Relaxed structures: YFeO3

The crystal structure of YFeO3 was changed from R-3c to P4mm or Imma. The composition was held, and the atoms and the lattice relaxed within each structure's symmetry.

YFeO3 (P4mm), spin-polarized, not the ground state, unstable to distortion according to a learned potential, relaxed in PBEsol (VASP):
{"group": "P4mm", "cell": {"a": 3.628, "c": 4.698}, "sites": [["Fe", "1b", 0.5, 0.5, 0.4587], ["O", "1b", 0.5, 0.5, 0.8553], ["O", "2c", 0, 0.5, 0.3192], ["Y", "1a", 0, 0, 0.038]]}

YFeO3 (Imma), spin-polarized, unstable to distortion according to a learned potential, relaxed in PBEsol (VASP) (doubtful):
{"group": "Imma", "cell": {"a": 5.243, "b": 7.528, "c": 5.326}, "sites": [["Fe", "4a", 0, 0, 0], ["O", "4e", 0, 0.25, 0.1017], ["O", "8g", 0.25, 0.057, 0.75], ["Y", "4e", 0, 0.25, 0.5185]]}
